Relaxed structures: MoMn

A uniaxial stress strained MoMn along [100]. Positive strain is tensile. The atoms and the rest of the lattice relaxed, so that the only stress is the imposed one.

MoMn (Cmmm), -1% uniaxial strain along [100], spin-polarized, relaxed in PBEsol (VASP):
{"group": "Cmmm", "cell": {"a": 3.039, "b": 4.244, "c": 4.086}, "sites": [["Mn", "2a", 0, 0, 0], ["Mo", "2c", 0, 0.5, 0.5]]}

MoMn (Cmmm), -0.5% uniaxial strain along [100], spin-polarized, relaxed in PBEsol (VASP):
{"group": "Cmmm", "cell": {"a": 3.055, "b": 4.238, "c": 4.078}, "sites": [["Mn", "2a", 0, 0, 0], ["Mo", "2c", 0, 0.5, 0.5]]}

MoMn (Cmmm), +0.5% uniaxial strain along [100], spin-polarized, relaxed in PBEsol (VASP):
{"group": "Cmmm", "cell": {"a": 3.085, "b": 4.225, "c": 4.059}, "sites": [["Mn", "2a", 0, 0, 0], ["Mo", "2c", 0, 0.5, 0.5]]}

MoMn (Cmmm), +1% uniaxial strain along [100], spin-polarized, relaxed in PBEsol (VASP):
{"group": "Cmmm", "cell": {"a": 3.101, "b": 4.219, "c": 4.05}, "sites": [["Mn", "2a", 0, 0, 0], ["Mo", "2c", 0, 0.5, 0.5]]}

MoMn (Cmmm), +1% uniaxial strain along [100], other dimensions held, spin-polarized, relaxed in PBEsol (VASP):
{"group": "Cmmm", "cell": {"a": 3.101, "b": 4.232, "c": 4.068}, "sites": [["Mn", "2a", 0, 0, 0], ["Mo", "2c", 0, 0.5, 0.5]]}
